Relaxed structures: CuRh2O4

In CuRh2O4, one O atom in 16 was replaced by F or S. All runs used one cell of 28 atoms, in which the atoms and the lattice relaxed.

F substituting for O in CuRh2O4 (Fd-3m), 1 in 16, spin-polarized, relaxed in r2SCAN:
28
Lattice="4.3316 0.0423 4.3316 4.3504 0 -4.3504 0.0432 8.2253 0.0432" pbc="T T T"
O 3.425 1.03 -3.362
Rh 3.304 7.228 -3.183
Cu 2.202 2.091 -2.149
O 5.6 1.067 -1.2
O 3.16 7.204 -1.19
Rh 5.451 3.1 -1.071
Rh 3.271 5.149 -1.079
Rh 1.167 7.228 -1.046
O 0.988 1.03 -0.926
O 3.413 3.12 -0.938
O 5.292 5.132 -0.947
Cu 4.389 0.143 0.038
Cu 0.044 4.173 0.044
O 3.403 5.132 0.942
O 5.315 3.151 0.964
O 0.994 7.238 0.994
Rh 1.114 1.041 1.114
Rh 3.279 3.1 1.1
Rh 5.447 5.196 1.096
O 3.15 1.067 1.25
O 1.239 3.067 1.239
O 7.478 5.225 1.218
O 5.599 7.23 1.248
Cu 1.982 5.853 1.982
O 5.569 5.225 3.128
O 3.152 3.076 3.152
Rh 3.291 1.102 3.291
F 3.35 7.15 3.35

F substituting for O in CuRh2O4 (Fd-3m), 1 in 16, spin-polarized, relaxed in PBEsol (doubtful):
28
Lattice="4.2447 0.0163 4.2447 4.2474 0 -4.2474 0.0163 8.4984 0.0163" pbc="T T T"
O 3.297 0.981 -3.251
Rh 3.206 7.465 -3.141
Cu 2.141 2.156 -2.107
O 3.094 7.374 -1.153
O 5.447 1.163 -1.144
Rh 3.18 5.317 -1.067
O 0.997 0.981 -0.951
Rh 5.328 3.19 -1.04
Rh 1.106 7.465 -1.042
O 3.298 3.296 -0.95
O 5.193 5.209 -0.943
Cu 4.3 0.088 0.052
Cu 0.056 4.278 0.056
O 3.305 5.209 0.946
O 5.231 3.308 0.984
O 0.967 7.551 0.967
Rh 1.081 1.081 1.081
Rh 3.208 3.19 1.081
Rh 5.328 5.338 1.08
O 3.103 1.163 1.199
O 1.181 3.101 1.181
O 7.347 5.452 1.15
O 5.424 7.365 1.177
Cu 1.876 6.095 1.876
O 3.126 3.101 3.126
O 5.398 5.452 3.099
Rh 3.229 1.122 3.229
F 3.186 7.432 3.186

F substituting for O in CuRh2O4 (Fd-3m), 1 in 16, spin-polarized, relaxed in HSE06:
28
Lattice="4.3382 0.0572 4.3382 4.3463 0 -4.3463 0.0575 8.1978 0.0575" pbc="T T T"
O 3.437 1.046 -3.353
Rh 3.306 7.21 -3.166
Cu 2.21 2.228 -2.136
O 5.621 1.038 -1.186
O 3.154 7.176 -1.192
Rh 5.465 3.076 -1.064
Rh 3.265 5.135 -1.081
Rh 1.18 7.21 -1.04
O 0.993 1.046 -0.909
O 3.43 3.094 -0.916
O 5.284 5.102 -0.946
Cu 0.04 4.135 0.04
Cu 4.424 0.216 0.078
O 3.4 5.102 0.938
O 5.318 3.161 0.972
O 0.999 7.168 0.999
Rh 1.123 1.017 1.123
Rh 3.282 3.076 1.119
Rh 5.452 5.211 1.106
O 7.458 5.274 1.248
O 3.16 1.038 1.275
O 1.271 3.002 1.271
O 5.612 7.254 1.266
Cu 1.963 5.763 1.963
O 3.14 3.041 3.14
O 5.594 5.274 3.112
Rh 3.307 1.105 3.307
F 3.406 7.16 3.406

F substituting for O in CuRh2O4 (Fd-3m), 1 in 16, spin-polarized, relaxed in HISS:
28
Lattice="4.3216 0.0484 4.3216 4.3257 0 -4.3257 0.0491 8.1762 0.0491" pbc="T T T"
O 3.413 1.049 -3.336
Rh 3.284 7.194 -3.155
Cu 2.193 2.213 -2.133
O 5.586 1.025 -1.176
O 3.141 7.165 -1.185
Rh 5.437 3.06 -1.06
Rh 3.25 5.122 -1.076
Rh 1.171 7.194 -1.042
O 0.99 1.049 -0.913
O 3.405 3.084 -0.921
O 5.269 5.086 -0.949
Cu 0.032 4.115 0.032
Cu 4.388 0.171 0.063
O 3.377 5.086 0.943
O 5.298 3.144 0.972
O 0.994 7.144 0.994
Rh 1.117 1.016 1.117
Rh 3.266 3.06 1.111
Rh 5.428 5.19 1.102
O 7.421 5.262 1.249
O 3.15 1.025 1.26
O 1.267 2.988 1.267
O 5.579 7.234 1.254
Cu 1.947 5.76 1.947
O 3.118 3.018 3.118
O 5.575 5.262 3.095
Rh 3.289 1.094 3.289
F 3.396 7.151 3.396

S substituting for O in CuRh2O4 (Fd-3m), 1 in 16, spin-polarized, relaxed in r2SCAN:
28
Lattice="4.3313 -0.0242 4.3313 4.3505 0 -4.3505 -0.0245 8.3905 -0.0245" pbc="T T T"
Rh 3.243 7.337 -3.225
O 3.151 5.292 -3.105
O 5.522 1.13 -1.248
O 1.246 5.292 -1.2
Rh 5.415 3.143 -1.104
Rh 3.274 5.225 -1.076
Rh 1.125 7.337 -1.108
O 3.235 7.259 -1.115
O 3.372 3.155 -0.979
O 5.286 5.144 -0.961
Cu 4.364 0.009 0.013
Cu 0.002 4.175 0.002
O 7.701 1.01 0.934
O 5.289 3.153 0.939
O 3.39 5.144 0.936
O 0.934 7.433 0.934
Rh 1.058 1.08 1.058
Rh 3.246 3.143 1.065
Rh 5.439 5.2 1.089
O 3.103 1.13 1.172
O 1.199 3.138 1.199
O 5.554 7.234 1.204
Cu 1.982 6.102 1.982
Cu 6.5 2.044 2.149
O 3.103 3.231 3.103
Rh 3.213 1.102 3.213
S 3.249 7.303 3.249
O 5.285 1.01 3.351

S substituting for O in CuRh2O4 (Fd-3m), 1 in 16, spin-polarized, relaxed in PBEsol (doubtful):
28
Lattice="4.2775 -0.0063 4.2775 4.2479 0 -4.2479 -0.0063 8.5809 -0.0063" pbc="T T T"
Rh 3.149 7.508 -3.115
O 3.088 5.466 -3.047
Cu 2.139 2.149 -2.109
O 5.393 1.2 -1.161
O 1.201 5.466 -1.16
Rh 1.133 7.508 -1.099
Rh 5.334 3.207 -1.034
O 3.298 3.31 -0.95
Rh 3.211 5.356 -1.037
O 3.227 7.37 -1.021
O 5.212 5.206 -0.943
Cu 4.286 0.045 0.038
Cu 0.033 4.3 0.033
O 0.931 7.628 0.931
O 7.55 0.988 0.996
O 5.247 3.312 1
O 3.305 5.206 0.964
Rh 1.05 1.087 1.05
O 3.087 1.2 1.145
Rh 3.214 3.207 1.086
Rh 5.339 5.337 1.091
O 1.177 3.122 1.177
O 5.416 7.361 1.168
Cu 1.966 6.302 1.966
O 3.109 3.258 3.109
Rh 3.18 1.145 3.18
S 3.207 7.535 3.207
O 5.244 0.988 3.302

S substituting for O in CuRh2O4 (Fd-3m), 1 in 16, spin-polarized, relaxed in HSE06:
28
Lattice="4.3711 -0.0269 4.3711 4.3914 0 -4.3914 -0.028 8.1249 -0.028" pbc="T T T"
Rh 3.288 7.111 -3.255
O 3.146 5.085 -3.131
Cu 2.197 1.941 -2.195
O 5.609 1.052 -1.277
O 1.26 5.085 -1.246
O 3.226 7.131 -1.165
Rh 5.451 3.057 -1.115
Rh 3.285 5.075 -1.106
Rh 1.136 7.111 -1.104
O 3.415 3.03 -0.976
O 5.285 5.06 -0.954
Cu 4.391 0.023 -0.001
O 7.802 1.033 0.922
O 5.31 3.018 0.918
O 3.437 5.06 0.894
O 0.929 7.146 0.929
Rh 1.081 1.041 1.081
Rh 3.277 3.057 1.06
Rh 5.483 5.057 1.091
O 3.114 1.052 1.218
O 1.227 3.115 1.227
O 5.643 7.076 1.252
Cu 2.038 5.687 2.038
O 3.107 3.168 3.107
Rh 3.245 1.072 3.245
S 3.311 7.008 3.311
O 5.314 1.033 3.41
Cu 4.357 3.953 4.357
